Relaxed structures: TaNbC2

Films of TaNbC2 with (10-10) faces were cut to different thicknesses. Each has the bulk's composition, and bare surfaces. Indices refer to the conventional cell of the ordered crystal (R-3m). On the cubic axes of the simpler crystal in which Nb and Ta aren't told apart, (10-10) is of the type {211}. The in-plane lattice was held at the bulk's, and all atoms relaxed.

The (10-10) surface of TaNbC2 (R-3m), 3.6 Å film, relaxed in PBEsol:
16
Lattice="3.1433 0 0 0 15.4001 0 0 0 15.7223" pbc="T T F"
C 0 5.972 6.717
C 0 13.755 6.743
Ta 1.572 4.57 6.837
Nb 1.572 12.339 6.806
C 1.572 2.238 7.047
C 1.572 9.948 6.977
Nb 1.572 7.744 7.345
Ta 1.572 0.054 7.425
Ta 0 10.212 8.297
Nb 0 2.523 8.377
C 0 0.319 8.745
C 0 8.029 8.675
Ta 0 5.697 8.885
Nb 0 13.328 8.916
C 1.572 4.295 9.005
C 1.572 11.912 8.979

The (10-10) surface of TaNbC2 (R-3m), 4.5 Å film, relaxed in PBEsol:
20
Lattice="3.1433 0 0 0 15.4001 0 0 0 16.6298" pbc="T T F"
C 1.572 1.296 6.611
C 1.572 9.009 6.617
Ta 1.572 5.12 6.76
Nb 1.572 12.835 6.772
Nb 0 2.418 7.229
Ta 0 10.122 7.263
C 0 6.325 7.442
C 0 14.049 7.459
Ta 1.572 0 8.315
C 1.572 3.856 8.316
Nb 1.572 7.7 8.315
C 1.572 11.544 8.313
C 0 1.351 9.171
C 0 9.075 9.188
Ta 0 5.278 9.367
Nb 0 12.982 9.401
Nb 1.572 2.565 9.858
Ta 1.572 10.28 9.87
C 1.572 6.391 10.013
C 1.572 14.104 10.018

The (10-10) surface of TaNbC2 (R-3m), 5.4 Å film, relaxed in PBEsol:
24
Lattice="3.1433 0 0 0 15.4001 0 0 0 17.5372" pbc="T T F"
C 1.572 1.352 6.636
C 1.572 9.083 6.621
Ta 1.572 5.072 6.757
Nb 1.572 12.79 6.77
C 0 6.301 7.336
Nb 0 2.41 7.401
Ta 0 10.128 7.421
C 0 14.019 7.372
Nb 1.572 7.675 8.11
Ta 1.572 15.362 8.143
C 1.572 3.862 8.357
C 1.572 11.545 8.364
C 0 1.271 9.18
C 0 8.989 9.174
Ta 0 5.172 9.394
Nb 0 12.858 9.427
Nb 1.572 2.723 10.136
Ta 1.572 10.405 10.117
C 1.572 6.514 10.166
C 1.572 14.232 10.201
Ta 0 0.061 10.78
Nb 0 7.744 10.767
C 0 3.781 10.901
C 0 11.451 10.916
